Relaxed structures: WN2

Films of WN2 with (11-20) faces were cut to different thicknesses. Each has the bulk's composition, and bare surfaces. The in-plane lattice was held at the bulk's, and all atoms relaxed.

WN2 (P-6m2), relaxed in r2SCAN:
{"group": "P-6m2", "cell": {"a": 2.91, "c": 3.893}, "sites": [["N", "2g", 0, 0, 0.1819], ["W", "1f", "2/3", "1/3", 0.5]]}

The (11-20) surface of WN2 (P-6m2), 4.3 Å film, relaxed in r2SCAN:
9
Lattice="3.8932 0 0 0 5.0401 0 0 0 15.896" pbc="T T F"
N 0.664 2.599 6.538
N 3.23 2.599 6.538
W 1.947 4.074 6.607
N 0.681 0.012 7.948
N 3.212 0.012 7.948
W 1.947 1.593 7.948
W 1.947 4.074 9.289
N 0.664 2.599 9.358
N 3.23 2.599 9.358

The (11-20) surface of WN2 (P-6m2), 4.3 Å film, relaxed in PBEsol:
9
Lattice="3.8891 0 0 0 5.0159 0 0 0 15.896" pbc="T T F"
N 0.662 2.582 6.549
N 3.227 2.582 6.549
W 1.945 4.062 6.61
N 0.678 0.011 7.948
N 3.211 0.011 7.948
W 1.945 1.59 7.948
N 0.662 2.582 9.347
N 3.227 2.582 9.347
W 1.945 4.062 9.286

The (11-20) surface of WN2 (P-6m2), 5.8 Å film, relaxed in r2SCAN:
12
Lattice="3.8932 0 0 0 5.0401 0 0 0 17.3439" pbc="T T F"
N 0.67 2.614 6.516
N 3.223 2.614 6.516
W 1.947 4.098 6.632
W 1.947 1.635 7.893
N 0.695 5.02 7.998
N 3.198 5.02 7.998
N 0.695 2.5 9.345
N 3.198 2.5 9.345
W 1.947 4.155 9.451
W 1.947 1.578 10.712
N 0.67 0.094 10.827
N 3.223 0.094 10.827

The (11-20) surface of WN2 (P-6m2), 5.8 Å film, relaxed in PBEsol:
12
Lattice="3.8891 0 0 0 5.0159 0 0 0 17.3439" pbc="T T F"
N 0.668 2.593 6.533
N 3.221 2.593 6.533
W 1.945 4.08 6.633
W 1.945 1.632 7.906
N 0.691 5.001 7.993
N 3.198 5.001 7.993
N 0.691 2.493 9.351
N 3.198 2.493 9.351
W 1.945 4.14 9.438
W 1.945 1.573 10.711
N 0.668 0.085 10.811
N 3.221 0.085 10.811

The (11-20) surface of WN2 (P-6m2), 7.2 Å film, relaxed in r2SCAN:
15
Lattice="3.8932 0 0 0 5.0401 0 0 0 18.7919" pbc="T T F"
N 0.671 2.614 6.533
N 3.222 2.614 6.533
W 1.947 4.104 6.609
W 1.947 1.631 7.915
N 0.692 5.037 7.965
N 3.201 5.037 7.965
N 0.712 2.485 9.396
N 3.182 2.485 9.396
W 1.947 4.195 9.396
N 0.692 5.037 10.827
N 3.201 5.037 10.827
W 1.947 1.631 10.877
W 1.947 4.104 12.183
N 0.671 2.614 12.259
N 3.222 2.614 12.259

The (11-20) surface of WN2 (P-6m2), 7.2 Å film, relaxed in PBEsol:
15
Lattice="3.8891 0 0 0 5.0159 0 0 0 18.7919" pbc="T T F"
N 0.667 2.599 6.548
N 3.222 2.599 6.548
W 1.945 4.086 6.614
W 1.945 1.626 7.925
N 0.69 5.014 7.973
N 3.199 5.014 7.973
N 0.705 2.473 9.396
N 3.184 2.473 9.396
W 1.945 4.169 9.396
N 0.69 5.014 10.819
N 3.199 5.014 10.819
W 1.945 1.626 10.867
N 0.667 2.599 12.244
N 3.222 2.599 12.244
W 1.945 4.086 12.178
